Relaxed structures: La2Au3ZnGa4

One point defect at a time was put into La2Au3ZnGa4: La-on-Ga antisite (site 3 of 3); La vacancy; La-on-Au antisite (4-fold site). The perfect cell has 30 atoms. Its lattice was held, and the atoms relaxed.

A neutral La-on-Ga antisite (site 3 of 3) in La2Au3ZnGa4 (P-4m2), 30-atom cell, relaxed in r2SCAN:
30
Lattice="4.4003 -4.4003 0 4.4003 8.8006 0 0 0 10.6111" pbc="T T T"
Au 4.514 -3.968 0.13
Zn 2.677 -2.082 0.132
Zn 6.123 2.082 0.132
Au 4.287 3.968 0.13
Ga 6.6 4.4 1.237
Ga 2.237 -0.003 1.44
Ga 6.564 0.003 1.44
La 4.4 6.6 2.673
La 4.44 -2.16 2.819
La 4.361 2.16 2.819
Au 6.6 4.4 3.79
Au 2.162 -0.038 3.963
Au 2.239 4.438 3.963
Ga 4.4 0 5.271
Ga 2.2 2.2 5.27
Ga 6.661 2.262 5.277
Ga 8.741 4.345 5.276
Ga 4.46 4.455 5.276
Ga 6.54 6.539 5.277
Au 4.369 -2.222 6.549
Au 4.432 2.222 6.549
Au 4.4 6.6 6.739
La 2.226 0.029 7.82
La 6.574 -0.029 7.82
La 6.6 4.4 7.925
Ga 4.517 -2.086 9.017
Ga 4.284 2.086 9.017
La 4.4 6.6 9.64
Au 4.4 0 10.582
Zn 2.2 2.2 10.583

A neutral La-on-Ga antisite (site 3 of 3) in La2Au3ZnGa4 (P-4m2), 30-atom cell, relaxed in PBEsol:
30
Lattice="4.3656 -4.3656 0 4.3656 8.7311 0 0 0 10.5218" pbc="T T T"
Au 4.483 -3.947 0.121
Zn 2.646 -2.061 0.138
Zn 6.085 2.061 0.138
Au 4.248 3.947 0.121
Ga 6.548 4.366 1.212
Ga 2.227 0.01 1.445
Ga 6.504 -0.01 1.445
La 4.366 6.548 2.626
La 4.402 -2.146 2.793
La 4.329 2.146 2.793
Au 6.548 4.366 3.735
Au 2.144 -0.038 3.937
Au 2.222 4.404 3.937
Ga 4.366 0 5.231
Ga 2.183 2.183 5.231
Ga 6.611 2.252 5.228
Ga 8.663 4.308 5.226
Ga 4.434 4.423 5.226
Ga 6.485 6.479 5.228
Au 4.33 -2.209 6.498
Au 4.401 2.209 6.498
Au 4.366 6.548 6.685
La 2.2 0.022 7.756
La 6.531 -0.022 7.756
La 6.548 4.366 7.88
Ga 4.489 -2.058 8.941
Ga 4.242 2.058 8.941
La 4.366 6.548 9.538
Au 4.366 0 10.501
Zn 2.183 2.183 10.501

A neutral La vacancy in La2Au3ZnGa4 (P-4m2), 30-atom cell, relaxed in r2SCAN:
29
Lattice="4.4003 -4.4003 0 4.4003 8.8006 0 0 0 10.6111" pbc="T T T"
Au 4.4 0 0.004
Zn 2.2 2.2 0.005
Zn 6.627 2.238 0.006
Zn 6.574 6.563 0.006
Ga 2.171 -0.035 1.381
Ga 2.229 4.435 1.381
Ga 6.6 4.4 1.448
La 4.4 -2.206 2.631
La 4.401 2.206 2.631
Au 2.219 0.019 3.914
Au 6.582 -0.019 3.914
Au 6.6 4.4 3.959
Ga 4.4 0 5.325
Ga 2.2 2.2 5.321
Ga 6.636 2.174 5.274
Ga 4.376 4.435 5.282
Ga 6.565 6.627 5.274
Ga 4.425 8.766 5.282
Au 4.396 -2.207 6.682
Au 4.404 2.207 6.682
Au 4.4 6.6 6.713
La 6.6 4.4 7.925
La 2.201 0.001 7.994
La 2.199 4.399 7.994
Ga 4.394 -2.185 9.222
Ga 4.406 2.185 9.222
Ga 4.4 6.6 9.241
Au 4.436 4.389 10.603
Au 8.765 4.412 10.603

A neutral La vacancy in La2Au3ZnGa4 (P-4m2), 30-atom cell, relaxed in PBEsol:
29
Lattice="4.3656 -4.3656 0 4.3656 8.7311 0 0 0 10.5218" pbc="T T T"
Au 4.366 0 0.011
Zn 2.183 2.183 0.009
Ga 2.142 -0.044 1.356
Ga 2.224 4.41 1.356
Ga 6.548 4.366 1.462
La 4.372 -2.184 2.617
La 4.359 2.184 2.617
Au 2.199 0.016 3.863
Au 6.532 -0.016 3.863
Au 6.548 4.366 3.945
Ga 2.149 -2.15 5.241
Ga 0.032 -0.033 5.248
Ga 6.582 2.15 5.241
Ga 4.334 4.398 5.248
Ga 4.366 0 5.27
Ga 2.183 2.183 5.266
Au 4.366 -2.184 6.625
Au 4.365 2.184 6.625
Au 4.366 6.548 6.678
La 6.548 4.366 7.843
La 2.181 -0.001 7.928
La 2.184 4.367 7.928
Ga 4.374 -2.158 9.132
Ga 4.357 2.158 9.132
Ga 4.366 6.548 9.183
Zn 6.548 2.24 10.513
Au 4.422 4.337 10.511
Au 8.675 4.395 10.511
Zn 6.548 6.491 10.513

A neutral La-on-Au antisite (4-fold site) in La2Au3ZnGa4 (P-4m2), 30-atom cell, relaxed in r2SCAN:
30
Lattice="4.4003 -4.4003 0 4.4003 8.8006 0 0 0 10.6111" pbc="T T T"
Zn 2.232 2.177 0.006
Zn 6.555 2.224 0.006
Zn 6.594 6.6 0.063
Au 4.388 0.452 0.163
Au 4.4 3.948 0.163
Ga 6.594 0 1.405
Ga 2.178 0.02 1.453
Ga 6.609 4.381 1.453
La 4.372 -2.177 2.598
La 4.416 6.577 2.598
La 4.394 2.2 2.874
Au 6.594 0 3.921
Au 2.166 -0.033 3.978
Au 6.622 4.434 3.978
Ga 4.413 -0.148 5.302
Ga 2.065 2.21 5.296
Ga 6.722 2.191 5.296
Ga 4.375 4.548 5.302
Ga 8.794 4.4 5.363
Ga 6.594 6.6 5.381
Au 4.394 2.2 6.45
Au 4.387 -2.284 6.898
Au 4.401 6.684 6.898
La 2.333 0.028 7.73
La 6.455 4.372 7.73
La 6.594 0 7.885
Ga 4.394 2.2 8.963
Ga 4.403 -1.617 9.393
Ga 4.385 6.017 9.393
La 8.794 4.4 9.986

A neutral La-on-Au antisite (4-fold site) in La2Au3ZnGa4 (P-4m2), 30-atom cell, relaxed in PBEsol:
30
Lattice="4.3656 -4.3656 0 4.3656 8.7311 0 0 0 10.5218" pbc="T T T"
Zn 6.542 6.548 0.044
Au 4.359 0.501 0.193
Au 4.359 3.865 0.193
Ga 2.135 0.014 1.412
Ga 6.542 0 1.411
Ga 6.583 4.352 1.412
La 4.332 -2.155 2.552
La 4.387 6.52 2.552
La 4.359 2.183 2.886
Au 2.14 -0.041 3.919
Au 6.542 0 3.909
Au 6.578 4.406 3.919
Ga 4.36 -0.169 5.262
Ga 2.025 2.173 5.255
Ga 6.694 2.192 5.255
Ga 8.725 4.366 5.321
Ga 4.358 4.535 5.262
Ga 6.542 6.548 5.345
Au 4.359 2.183 6.366
Au 4.343 -2.277 6.884
Au 4.375 6.643 6.884
La 2.317 0.032 7.681
La 6.402 4.333 7.681
La 6.542 0 7.791
Ga 4.359 2.183 8.853
Ga 4.375 -1.565 9.355
Ga 4.343 5.93 9.355
La 8.725 4.366 9.82
Zn 2.206 2.156 10.518
Zn 6.513 2.209 10.518
